Relaxed structures: CaSnO3

In CaSnO3, one Sn atom in 8 was replaced by Co or Pt. All runs used one cell of 40 atoms, in which the atoms and the lattice relaxed.

CaSnO3 (R-3), relaxed in HSEsol (our DFT code):
{"group": "R-3", "cell": {"a": 5.454, "c": 15.168}, "sites": [["Ca", "6c", 0, 0, 0.1378], ["O", "18f", 0.0197, 0.3886, 0.9242], ["Sn", "6c", 0, 0, 0.3456]]}

CaSnO3 (R-3), relaxed in rev-vdW-DF2 (CP2K):
{"group": "R-3", "cell": {"a": 5.596, "c": 15.381}, "sites": [["Ca", "6c", 0, 0, 0.1375], ["O", "18f", 0.0215, 0.6337, 0.9231], ["Sn", "6c", 0, 0, 0.3478]]}

Co substituting for Sn in CaSnO3 (R-3), 1 in 8, spin-polarized, relaxed in HSE06 (our DFT code):
{"group": "R3", "cell": {"a": 10.933, "c": 15.271}, "sites": [["Ca", "3a", 0, 0, 0.138], ["Ca", "3a", 0, 0, 0.8577], ["Ca", "9b", 0.1666, 0.8298, 0.4695], ["Ca", "9b", 0.1681, 0.3379, 0.1966], ["Co", "3a", 0, 0, 0.65], ["O", "9b", 0.009, 0.3164, 0.0756], ["O", "9b", 0.0097, 0.8146, 0.0759], ["O", "9b", 0.0179, 0.8646, 0.7417], ["O", "9b", 0.0271, 0.676, 0.5908], ["O", "9b", 0.0277, 0.1651, 0.5942], ["O", "9b", 0.1469, 0.4679, 0.5905], ["O", "9b", 0.157, 0.0159, 0.2581], ["O", "9b", 0.1764, 0.149, 0.4091], ["Sn", "3a", 0, 0, 0.3455], ["Sn", "9b", 0.0004, 0.4994, 0.6546], ["Sn", "9b", 0.0035, 0.5029, 0.3463]]}

Co substituting for Sn in CaSnO3 (R-3), 1 in 8, spin-polarized, relaxed in PBEsol (our DFT code) (doubtful):
{"group": "R3", "cell": {"a": 10.906, "c": 15.193}, "sites": [["Ca", "3a", 0, 0, 0.1375], ["Ca", "3a", 0, 0, 0.8597], ["Ca", "9b", 0.0007, 0.5014, 0.1363], ["Ca", "9b", 0.1692, 0.3412, 0.1981], ["Co", "3a", 0, 0, 0.6619], ["O", "9b", 0.0069, 0.8636, 0.739], ["O", "9b", 0.0077, 0.8121, 0.0764], ["O", "9b", 0.0086, 0.3154, 0.0774], ["O", "9b", 0.0245, 0.1591, 0.5963], ["O", "9b", 0.0279, 0.6758, 0.5875], ["O", "9b", 0.1461, 0.4659, 0.5879], ["O", "9b", 0.1563, 0.0141, 0.2568], ["O", "9b", 0.1774, 0.1487, 0.4101], ["Sn", "3a", 0, 0, 0.3453], ["Sn", "9b", 0.0009, 0.4995, 0.654], ["Sn", "9b", 0.0077, 0.5049, 0.3453]]}

Co substituting for Sn in CaSnO3 (R-3), 1 in 8, spin-polarized, relaxed in r2SCAN (our DFT code):
{"group": "R3", "cell": {"a": 10.957, "c": 15.236}, "sites": [["Ca", "3a", 0, 0, 0.138], ["Ca", "3a", 0, 0, 0.8575], ["Ca", "9b", 0.1663, 0.8296, 0.4697], ["Ca", "9b", 0.1679, 0.338, 0.1967], ["Co", "3a", 0, 0, 0.6491], ["O", "9b", 0.0091, 0.3167, 0.0761], ["O", "9b", 0.0101, 0.8148, 0.0766], ["O", "9b", 0.0177, 0.8644, 0.7421], ["O", "9b", 0.0269, 0.676, 0.5903], ["O", "9b", 0.0287, 0.1662, 0.5931], ["O", "9b", 0.1475, 0.4683, 0.5902], ["O", "9b", 0.1567, 0.0158, 0.2576], ["O", "9b", 0.1766, 0.149, 0.4097], ["Sn", "3a", 0, 0, 0.3458], ["Sn", "9b", 0.0004, 0.4993, 0.6544], ["Sn", "9b", 0.0033, 0.503, 0.3466]]}

Co substituting for Sn in CaSnO3 (R-3), 1 in 8, spin-polarized, relaxed in r2SCAN+rVV10 (our DFT code):
{"group": "R3", "cell": {"a": 10.935, "c": 15.155}, "sites": [["Ca", "3a", 0, 0, 0.1379], ["Ca", "3a", 0, 0, 0.8578], ["Ca", "9b", 0.1661, 0.8298, 0.4697], ["Ca", "9b", 0.1679, 0.3383, 0.1969], ["Co", "3a", 0, 0, 0.6488], ["O", "9b", 0.0091, 0.3167, 0.0764], ["O", "9b", 0.0103, 0.8148, 0.077], ["O", "9b", 0.0172, 0.8642, 0.7422], ["O", "9b", 0.0269, 0.6759, 0.59], ["O", "9b", 0.0293, 0.1664, 0.5925], ["O", "9b", 0.1477, 0.4684, 0.59], ["O", "9b", 0.1566, 0.0155, 0.2573], ["O", "9b", 0.1767, 0.1489, 0.41], ["Sn", "3a", 0, 0, 0.3461], ["Sn", "9b", 0.0004, 0.4993, 0.6541], ["Sn", "9b", 0.0033, 0.5031, 0.3469]]}

Co substituting for Sn in CaSnO3 (R-3), 1 in 8, spin-polarized, relaxed in HSEsol (our DFT code):
{"group": "R3", "cell": {"a": 10.856, "c": 15.108}, "sites": [["Ca", "3a", 0, 0, 0.1382], ["Ca", "3a", 0, 0, 0.8578], ["Ca", "9b", 0.1663, 0.8298, 0.4698], ["Ca", "9b", 0.1681, 0.3384, 0.1966], ["Co", "3a", 0, 0, 0.6499], ["O", "9b", 0.009, 0.3165, 0.076], ["O", "9b", 0.01, 0.8145, 0.0764], ["O", "9b", 0.0171, 0.8648, 0.7417], ["O", "9b", 0.0272, 0.676, 0.5904], ["O", "9b", 0.0283, 0.1651, 0.5936], ["O", "9b", 0.1471, 0.4677, 0.5902], ["O", "9b", 0.1567, 0.0156, 0.2578], ["O", "9b", 0.1767, 0.149, 0.4095], ["Sn", "3a", 0, 0, 0.3458], ["Sn", "9b", 0.0005, 0.4993, 0.6543], ["Sn", "9b", 0.0037, 0.5032, 0.3466]]}

Pt substituting for Sn in CaSnO3 (R-3), 1 in 8, relaxed in HSE06 (our DFT code):
{"group": "R3", "cell": {"a": 10.96, "c": 15.295}, "sites": [["Ca", "3a", 0, 0, 0.137], ["Ca", "3a", 0, 0, 0.8599], ["Ca", "9b", 0.0046, 0.5, 0.1375], ["Ca", "9b", 0.1658, 0.8312, 0.1973], ["O", "9b", 0.0079, 0.8552, 0.7389], ["O", "9b", 0.0081, 0.8134, 0.0752], ["O", "9b", 0.0089, 0.313, 0.0763], ["O", "9b", 0.0223, 0.1708, 0.5953], ["O", "9b", 0.0294, 0.6758, 0.5893], ["O", "9b", 0.1474, 0.4704, 0.5898], ["O", "9b", 0.1572, 0.0176, 0.2579], ["O", "9b", 0.1766, 0.1476, 0.409], ["Pt", "3a", 0, 0, 0.6613], ["Sn", "3a", 0, 0, 0.345], ["Sn", "9b", 0.0008, 0.5, 0.6546], ["Sn", "9b", 0.0021, 0.5014, 0.3444]]}

Pt substituting for Sn in CaSnO3 (R-3), 1 in 8, relaxed in PBEsol (our DFT code):
{"group": "R3", "cell": {"a": 10.986, "c": 15.182}, "sites": [["Ca", "3a", 0, 0, 0.137], ["Ca", "3a", 0, 0, 0.8594], ["Ca", "9b", 0.0051, 0.5, 0.1374], ["Ca", "9b", 0.1656, 0.831, 0.1977], ["O", "9b", 0.0057, 0.8541, 0.7394], ["O", "9b", 0.0089, 0.8144, 0.0766], ["O", "9b", 0.0096, 0.3134, 0.0779], ["O", "9b", 0.0221, 0.1709, 0.5945], ["O", "9b", 0.0297, 0.6761, 0.5877], ["O", "9b", 0.1482, 0.4704, 0.5883], ["O", "9b", 0.1563, 0.0165, 0.2568], ["O", "9b", 0.1773, 0.1481, 0.4104], ["Pt", "3a", 0, 0, 0.6608], ["Sn", "3a", 0, 0, 0.3458], ["Sn", "9b", 0.0008, 0.4999, 0.6539], ["Sn", "9b", 0.0019, 0.5015, 0.3452]]}

Pt substituting for Sn in CaSnO3 (R-3), 1 in 8, relaxed in r2SCAN (our DFT code):
{"group": "R3", "cell": {"a": 10.985, "c": 15.261}, "sites": [["Ca", "3a", 0, 0, 0.137], ["Ca", "3a", 0, 0, 0.8594], ["Ca", "9b", 0.0052, 0.5, 0.1376], ["Ca", "9b", 0.1654, 0.8311, 0.1973], ["O", "9b", 0.0074, 0.8543, 0.7394], ["O", "9b", 0.0085, 0.8138, 0.0758], ["O", "9b", 0.009, 0.3128, 0.0769], ["O", "9b", 0.0226, 0.1718, 0.5946], ["O", "9b", 0.0296, 0.6758, 0.5888], ["O", "9b", 0.1477, 0.4705, 0.5892], ["O", "9b", 0.1569, 0.0174, 0.2574], ["O", "9b", 0.1768, 0.1475, 0.4096], ["Pt", "3a", 0, 0, 0.6609], ["Sn", "3a", 0, 0, 0.3453], ["Sn", "9b", 0.0008, 0.4999, 0.6543], ["Sn", "9b", 0.0018, 0.5013, 0.3448]]}

Pt substituting for Sn in CaSnO3 (R-3), 1 in 8, relaxed in r2SCAN+rVV10 (our DFT code):
{"group": "R3", "cell": {"a": 10.963, "c": 15.179}, "sites": [["Ca", "3a", 0, 0, 0.1369], ["Ca", "3a", 0, 0, 0.8594], ["Ca", "9b", 0.0055, 0.5001, 0.1376], ["Ca", "9b", 0.1653, 0.8311, 0.1974], ["O", "9b", 0.0069, 0.8539, 0.7395], ["O", "9b", 0.0087, 0.8138, 0.0761], ["O", "9b", 0.0089, 0.3127, 0.0773], ["O", "9b", 0.0228, 0.1719, 0.5942], ["O", "9b", 0.0297, 0.6758, 0.5884], ["O", "9b", 0.1479, 0.4705, 0.5889], ["O", "9b", 0.1568, 0.0172, 0.2572], ["O", "9b", 0.177, 0.1474, 0.4099], ["Pt", "3a", 0, 0, 0.6606], ["Sn", "3a", 0, 0, 0.3455], ["Sn", "9b", 0.0009, 0.4998, 0.6541], ["Sn", "9b", 0.0018, 0.5015, 0.3451]]}

Pt substituting for Sn in CaSnO3 (R-3), 1 in 8, relaxed in HSEsol (our DFT code):
{"group": "R3", "cell": {"a": 10.884, "c": 15.131}, "sites": [["Ca", "3a", 0, 0, 0.1372], ["Ca", "3a", 0, 0, 0.8596], ["Ca", "9b", 0.005, 0.5002, 0.1378], ["Ca", "9b", 0.1657, 0.8312, 0.1972], ["O", "9b", 0.007, 0.8548, 0.7389], ["O", "9b", 0.0084, 0.8136, 0.0756], ["O", "9b", 0.0089, 0.3128, 0.0768], ["O", "9b", 0.0225, 0.1708, 0.595], ["O", "9b", 0.0296, 0.6759, 0.5889], ["O", "9b", 0.1476, 0.4702, 0.5894], ["O", "9b", 0.1569, 0.0174, 0.2576], ["O", "9b", 0.1769, 0.1475, 0.4094], ["Pt", "3a", 0, 0, 0.661], ["Sn", "3a", 0, 0, 0.3453], ["Sn", "9b", 0.0008, 0.4999, 0.6544], ["Sn", "9b", 0.0022, 0.5016, 0.3448]]}

Pt substituting for Sn in CaSnO3 (R-3), 1 in 8, relaxed in rev-vdW-DF2 (CP2K):
{"group": "R3", "cell": {"a": 11.164, "c": 15.319}, "sites": [["Ca", "3a", 0, 0, 0.137], ["Ca", "3a", 0, 0, 0.8601], ["Ca", "9b", 0.0051, 0.5001, 0.1375], ["Ca", "9b", 0.1662, 0.8307, 0.1977], ["O", "9b", 0.0056, 0.855, 0.7405], ["O", "9b", 0.0095, 0.815, 0.0765], ["O", "9b", 0.0101, 0.3142, 0.078], ["O", "9b", 0.0228, 0.1708, 0.594], ["O", "9b", 0.0295, 0.6767, 0.5873], ["O", "9b", 0.1487, 0.47, 0.5879], ["O", "9b", 0.1559, 0.0156, 0.2564], ["O", "9b", 0.1779, 0.149, 0.4102], ["Pt", "3a", 0, 0, 0.6605], ["Sn", "3a", 0, 0, 0.3474], ["Sn", "9b", 0.0009, 0.4998, 0.6519], ["Sn", "9b", 0.0025, 0.5018, 0.347]]}
